Orthorhombic TaTiMo2P4 from first principles

TaTiMo2P4 was derived from TaNbMo2P4 (Amm2; itself made from MoP by substitution) by replacing Nb by Ti.

Method
The DFT code relaxed the cell in r2SCAN, with the DFT code's soft PAW datasets, plane waves to 500 eV, Gaussian smearing of 0.1 eV. A copy was also relaxed with the hybrid HSE06.

Computing times, on virtual CPUs of a shared AMD EPYC server
Method | k-points | One run
r2SCAN | 11×6×6 | 73 s on 1 CPU
r2SCAN+SOC | 11×6×6 | 2.9 min on 2 CPUs
HSE06 | 9×5×5 | 80 s on 4 CPUs
One run is the wall time to compute the 8-atom cell from scratch, at fixed geometry with those k-points, plus any analysis of its bands, orbitals and charges, which differs between methods.

The formation energy's elemental references include orthorhombic P. The resistivity is only the part that phonons cause in a perfect, ordered crystal, by the Boltzmann equation with harmonic phonons and no thermal expansion. In tests, half of 74 compounds measured 1.1 to 2 times r2SCAN's value, or 1.2 to 2.1 times PBEsol's, in part from their defects. A quarter measured more, carbides often several times as much, and a few about a third less than was computed. Spin-orbit coupling is left out, and can matter with Ta: in tests with Ta, W, Re, Ir and Pt, leaving it out put the resistivity 4 to 36% low. The mean over directions is the inverse of the mean conductivity, and is near a polycrystal's value. HSE06 tends to make a metal's bands too wide and its moments too large, so a GGA is often nearer to measurement.

Properties
Method | Formation energy (eV/atom) | Volume per atom (Å³) | Resistivity from phonons at 300 K (mean over directions), in μΩ cm
r2SCAN | −0.900 | 14.95 | 33.7
HSE06 | −0.943 | 14.66 | n/a

It has no band gap in r2SCAN, and the states at the Fermi level are mainly Mo d and Ti d. It has none in HSE06 either.

Stability
At 0 K, r2SCAN finds no imaginary vibration in a supercell of 128 atoms.

Structure
{"space_group": "Amm2 (No. 38)", "abc_angstrom": [3.255, 6.479, 11.344], "angles": [90, 90, 90], "sites": [["P", "4d", 0, 0.2498, 0.3321], ["P", "4e", 0.5, 0.2426, 0.0847], ["Ti", "2b", 0.5, 0, 0.7491], ["Mo", "2a", 0, 0, 0.9991], ["Mo", "2b", 0.5, 0, 0.2528], ["Ta", "2a", 0, 0, 0.4986]]}